Relaxed structures: SrRhGe2Si

One point defect at a time was put into SrRhGe2Si: Si vacancy; Sr vacancy; Rh vacancy. The perfect cell has 45 atoms. Its lattice was held, and the atoms relaxed.

SrRhGe2Si (I4mm), relaxed in PBEsol:
{"group": "I4mm", "cell": {"a": 4.382, "c": 9.913}, "sites": [["Ge", "4b", 0, 0.5, 0.2463], ["Rh", "2a", 0, 0, 0.3589], ["Si", "2a", 0, 0, 0.5928], ["Sr", "2a", 0, 0, 0.0012]]}

A neutral Si vacancy in SrRhGe2Si (I4mm), 45-atom cell, relaxed in r2SCAN:
{"group": "I4mm", "cell": {"a": 13.26, "c": 9.95}, "sites": [["Ge", "4b", 0, 0.5, 0.4174], ["Ge", "8d", 0, 0.1682, 0.4249], ["Ge", "8d", 0, 0.1774, 0.9171], ["Ge", "16e", 0.1653, 0.3338, 0.9191], ["Rh", "2a", 0, 0, 0.3288], ["Rh", "8c", 0.1659, 0.1659, 0.8086], ["Rh", "8d", 0, 0.3333, 0.3064], ["Si", "8c", 0.1671, 0.1671, 0.5751], ["Si", "8d", 0, 0.3318, 0.0712], ["Sr", "2a", 0, 0, 0.6731], ["Sr", "8c", 0.165, 0.165, 0.1668], ["Sr", "8d", 0, 0.3355, 0.6621]]}

A neutral Si vacancy in SrRhGe2Si (I4mm), 45-atom cell, relaxed in PBEsol:
{"group": "I4mm", "cell": {"a": 13.146, "c": 9.913}, "sites": [["Ge", "4b", 0, 0.5, 0.0846], ["Ge", "8d", 0, 0.1676, 0.0906], ["Ge", "8d", 0, 0.1736, 0.5855], ["Ge", "16e", 0.1655, 0.3337, 0.5862], ["Rh", "2a", 0, 0, 0.9896], ["Rh", "8c", 0.1659, 0.1659, 0.475], ["Rh", "8d", 0, 0.3331, 0.973], ["Si", "8c", 0.1671, 0.1671, 0.2418], ["Si", "8d", 0, 0.3317, 0.7383], ["Sr", "2a", 0, 0, 0.3364], ["Sr", "8c", 0.1655, 0.1655, 0.8331], ["Sr", "8d", 0, 0.3349, 0.3293]]}

A neutral Sr vacancy in SrRhGe2Si (I4mm), 45-atom cell, relaxed in r2SCAN:
{"group": "I4mm", "cell": {"a": 13.26, "c": 9.95}, "sites": [["Ge", "4b", 0, 0.5, 0.2526], ["Ge", "8d", 0, 0.1622, 0.2445], ["Ge", "8d", 0, 0.1639, 0.7583], ["Ge", "16e", 0.1652, 0.3331, 0.7552], ["Rh", "2a", 0, 0, 0.6372], ["Rh", "8c", 0.1687, 0.1687, 0.1426], ["Rh", "8d", 0, 0.3319, 0.6407], ["Si", "2a", 0, 0, 0.4022], ["Si", "8c", 0.1596, 0.1596, 0.9111], ["Si", "8d", 0, 0.3331, 0.405], ["Sr", "8c", 0.1667, 0.1667, 0.499], ["Sr", "8d", 0, 0.3333, 0.0003]]}

A neutral Sr vacancy in SrRhGe2Si (I4mm), 45-atom cell, relaxed in PBEsol:
{"group": "I4mm", "cell": {"a": 13.146, "c": 9.913}, "sites": [["Ge", "4b", 0, 0.5, 0.2529], ["Ge", "8d", 0, 0.1634, 0.2454], ["Ge", "8d", 0, 0.1643, 0.7576], ["Ge", "16e", 0.1653, 0.3325, 0.7556], ["Rh", "2a", 0, 0, 0.6372], ["Rh", "8c", 0.1689, 0.1689, 0.1423], ["Rh", "8d", 0, 0.3321, 0.6404], ["Si", "2a", 0, 0, 0.4032], ["Si", "8c", 0.1607, 0.1607, 0.9108], ["Si", "8d", 0, 0.3327, 0.4055], ["Sr", "8c", 0.1666, 0.1666, 0.4985], ["Sr", "8d", 0, 0.3333, 0.9999]]}

A neutral Rh vacancy in SrRhGe2Si (I4mm), 45-atom cell, relaxed in r2SCAN:
{"group": "I4mm", "cell": {"a": 13.26, "c": 9.95}, "sites": [["Ge", "4b", 0, 0.5, 0.0824], ["Ge", "8d", 0, 0.1654, 0.0918], ["Ge", "8d", 0, 0.172, 0.5798], ["Ge", "16e", 0.165, 0.3322, 0.0905], ["Rh", "8c", 0.1699, 0.1699, 0.476], ["Rh", "8d", 0, 0.3306, 0.9747], ["Si", "2a", 0, 0, 0.7016], ["Si", "8c", 0.164, 0.164, 0.2433], ["Si", "8d", 0, 0.3349, 0.7386], ["Sr", "2a", 0, 0, 0.3413], ["Sr", "8c", 0.1636, 0.1636, 0.8334], ["Sr", "8d", 0, 0.3353, 0.3337]]}

A neutral Rh vacancy in SrRhGe2Si (I4mm), 45-atom cell, relaxed in PBEsol:
{"group": "I4mm", "cell": {"a": 13.146, "c": 9.913}, "sites": [["Ge", "4b", 0, 0.5, 0.4155], ["Ge", "8d", 0, 0.1625, 0.4224], ["Ge", "8d", 0, 0.1713, 0.915], ["Ge", "16e", 0.165, 0.3317, 0.4236], ["Rh", "8c", 0.1694, 0.1694, 0.8094], ["Rh", "8d", 0, 0.33, 0.3077], ["Si", "2a", 0, 0, 0.0444], ["Si", "8c", 0.164, 0.164, 0.5768], ["Si", "8d", 0, 0.3351, 0.0727], ["Sr", "2a", 0, 0, 0.6756], ["Sr", "8c", 0.1646, 0.1646, 0.1657], ["Sr", "8d", 0, 0.3345, 0.6663]]}
